Relaxed structures: Zr5ZnSn3

In Zr5ZnSn3, one Zn atom in 4 was replaced by Ag, In or Hg. All runs used one cell of 36 atoms, in which the atoms and the lattice relaxed.

Ag substituting for Zn in Zr5ZnSn3 (P63/mcm), 1 in 4, relaxed in r2SCAN:
{"group": "P-31m", "cell": {"a": 8.689, "c": 11.802}, "sites": [["Ag", "1a", 0, 0, 0], ["Sn", "6k", 0, 0.3814, 0.8753], ["Sn", "6k", 0, 0.386, 0.3769], ["Zn", "1b", 0, 0, 0.5], ["Zn", "2e", 0, 0, 0.2468], ["Zr", "2c", "1/3", "2/3", 0], ["Zr", "2d", "1/3", "2/3", 0.5], ["Zr", "4h", "1/3", "2/3", 0.2494], ["Zr", "6k", 0, 0.2651, 0.6256], ["Zr", "6k", 0, 0.2753, 0.1298]]}

Ag substituting for Zn in Zr5ZnSn3 (P63/mcm), 1 in 4, relaxed in PBEsol:
{"group": "P-31m", "cell": {"a": 8.611, "c": 11.665}, "sites": [["Ag", "1a", 0, 0, 0], ["Sn", "6k", 0, 0.3807, 0.8754], ["Sn", "6k", 0, 0.385, 0.3768], ["Zn", "1b", 0, 0, 0.5], ["Zn", "2e", 0, 0, 0.2473], ["Zr", "2c", "1/3", "2/3", 0], ["Zr", "2d", "1/3", "2/3", 0.5], ["Zr", "4h", "1/3", "2/3", 0.2496], ["Zr", "6k", 0, 0.2671, 0.6255], ["Zr", "6k", 0, 0.2759, 0.129]]}

Ag substituting for Zn in Zr5ZnSn3 (P63/mcm), 1 in 4, relaxed in HSE06:
{"group": "P-31m", "cell": {"a": 8.662, "c": 11.778}, "sites": [["Ag", "1a", 0, 0, 0], ["Sn", "6k", 0, 0.3807, 0.8753], ["Sn", "6k", 0, 0.3855, 0.3772], ["Zn", "1b", 0, 0, 0.5], ["Zn", "2e", 0, 0, 0.2469], ["Zr", "2c", "1/3", "2/3", 0], ["Zr", "2d", "1/3", "2/3", 0.5], ["Zr", "4h", "1/3", "2/3", 0.2493], ["Zr", "6k", 0, 0.267, 0.6256], ["Zr", "6k", 0, 0.2772, 0.1299]]}

Ag substituting for Zn in Zr5ZnSn3 (P63/mcm), 1 in 4, relaxed in HSE03:
{"group": "P-31m", "cell": {"a": 8.67, "c": 11.788}, "sites": [["Ag", "1a", 0, 0, 0], ["Sn", "6k", 0, 0.3805, 0.8752], ["Sn", "6k", 0, 0.3853, 0.3771], ["Zn", "1b", 0, 0, 0.5], ["Zn", "2e", 0, 0, 0.2469], ["Zr", "2c", "1/3", "2/3", 0], ["Zr", "2d", "1/3", "2/3", 0.5], ["Zr", "4h", "1/3", "2/3", 0.2493], ["Zr", "6k", 0, 0.2672, 0.6256], ["Zr", "6k", 0, 0.2773, 0.1298]]}

In substituting for Zn in Zr5ZnSn3 (P63/mcm), 1 in 4, relaxed in r2SCAN:
{"group": "P-31m", "cell": {"a": 8.702, "c": 11.826}, "sites": [["In", "1a", 0, 0, 0], ["Sn", "6k", 0, 0.3832, 0.8754], ["Sn", "6k", 0, 0.386, 0.3768], ["Zn", "1b", 0, 0, 0.5], ["Zn", "2e", 0, 0, 0.2508], ["Zr", "2c", "1/3", "2/3", 0], ["Zr", "2d", "1/3", "2/3", 0.5], ["Zr", "4h", "1/3", "2/3", 0.2504], ["Zr", "6k", 0, 0.2658, 0.6251], ["Zr", "6k", 0, 0.2742, 0.1303]]}

In substituting for Zn in Zr5ZnSn3 (P63/mcm), 1 in 4, relaxed in PBEsol:
{"group": "P-31m", "cell": {"a": 8.619, "c": 11.698}, "sites": [["In", "1a", 0, 0, 0], ["Sn", "6k", 0, 0.382, 0.8755], ["Sn", "6k", 0, 0.3852, 0.377], ["Zn", "1b", 0, 0, 0.5], ["Zn", "2e", 0, 0, 0.2506], ["Zr", "2c", "1/3", "2/3", 0], ["Zr", "2d", "1/3", "2/3", 0.5], ["Zr", "4h", "1/3", "2/3", 0.2504], ["Zr", "6k", 0, 0.2671, 0.6253], ["Zr", "6k", 0, 0.2757, 0.1302]]}

In substituting for Zn in Zr5ZnSn3 (P63/mcm), 1 in 4, relaxed in HSE06:
{"group": "P-31m", "cell": {"a": 8.674, "c": 11.801}, "sites": [["In", "1a", 0, 0, 0], ["Sn", "6k", 0, 0.3832, 0.8754], ["Sn", "6k", 0, 0.3856, 0.3767], ["Zn", "1b", 0, 0, 0.5], ["Zn", "2e", 0, 0, 0.2508], ["Zr", "2c", "1/3", "2/3", 0], ["Zr", "2d", "1/3", "2/3", 0.5], ["Zr", "4h", "1/3", "2/3", 0.2505], ["Zr", "6k", 0, 0.2673, 0.6251], ["Zr", "6k", 0, 0.2749, 0.1295]]}

In substituting for Zn in Zr5ZnSn3 (P63/mcm), 1 in 4, relaxed in HSE03:
{"group": "P-31m", "cell": {"a": 8.682, "c": 11.812}, "sites": [["In", "1a", 0, 0, 0], ["Sn", "6k", 0, 0.383, 0.8754], ["Sn", "6k", 0, 0.3854, 0.3767], ["Zn", "1b", 0, 0, 0.5], ["Zn", "2e", 0, 0, 0.2507], ["Zr", "2c", "1/3", "2/3", 0], ["Zr", "2d", "1/3", "2/3", 0.5], ["Zr", "4h", "1/3", "2/3", 0.2504], ["Zr", "6k", 0, 0.2675, 0.6252], ["Zr", "6k", 0, 0.2751, 0.1296]]}

Hg substituting for Zn in Zr5ZnSn3 (P63/mcm), 1 in 4, relaxed in r2SCAN:
{"group": "P-31m", "cell": {"a": 8.696, "c": 11.833}, "sites": [["Hg", "1a", 0, 0, 0], ["Sn", "6k", 0, 0.3828, 0.8754], ["Sn", "6k", 0, 0.3861, 0.3769], ["Zn", "1b", 0, 0, 0.5], ["Zn", "2e", 0, 0, 0.2511], ["Zr", "2c", "1/3", "2/3", 0], ["Zr", "2d", "1/3", "2/3", 0.5], ["Zr", "4h", "1/3", "2/3", 0.2501], ["Zr", "6k", 0, 0.2656, 0.6253], ["Zr", "6k", 0, 0.2742, 0.131]]}

Hg substituting for Zn in Zr5ZnSn3 (P63/mcm), 1 in 4, relaxed in PBEsol:
{"group": "P-31m", "cell": {"a": 8.617, "c": 11.693}, "sites": [["Hg", "1a", 0, 0, 0], ["Sn", "6k", 0, 0.3816, 0.8755], ["Sn", "6k", 0, 0.3852, 0.3771], ["Zn", "1b", 0, 0, 0.5], ["Zn", "2e", 0, 0, 0.2505], ["Zr", "2c", "1/3", "2/3", 0], ["Zr", "2d", "1/3", "2/3", 0.5], ["Zr", "4h", "1/3", "2/3", 0.2502], ["Zr", "6k", 0, 0.2672, 0.6254], ["Zr", "6k", 0, 0.2759, 0.1305]]}

Hg substituting for Zn in Zr5ZnSn3 (P63/mcm), 1 in 4, relaxed in HSE06:
{"group": "P-31m", "cell": {"a": 8.669, "c": 11.807}, "sites": [["Hg", "1a", 0, 0, 0], ["Sn", "6k", 0, 0.3827, 0.8755], ["Sn", "6k", 0, 0.3857, 0.3769], ["Zn", "1b", 0, 0, 0.5], ["Zn", "2e", 0, 0, 0.2508], ["Zr", "2c", "1/3", "2/3", 0], ["Zr", "2d", "1/3", "2/3", 0.5], ["Zr", "4h", "1/3", "2/3", 0.2502], ["Zr", "6k", 0, 0.2671, 0.6254], ["Zr", "6k", 0, 0.2749, 0.1304]]}

Hg substituting for Zn in Zr5ZnSn3 (P63/mcm), 1 in 4, relaxed in HSE03:
{"group": "P-31m", "cell": {"a": 8.677, "c": 11.816}, "sites": [["Hg", "1a", 0, 0, 0], ["Sn", "6k", 0, 0.3824, 0.8754], ["Sn", "6k", 0, 0.3855, 0.3769], ["Zn", "1b", 0, 0, 0.5], ["Zn", "2e", 0, 0, 0.2507], ["Zr", "2c", "1/3", "2/3", 0], ["Zr", "2d", "1/3", "2/3", 0.5], ["Zr", "4h", "1/3", "2/3", 0.2501], ["Zr", "6k", 0, 0.2674, 0.6254], ["Zr", "6k", 0, 0.2753, 0.1304]]}
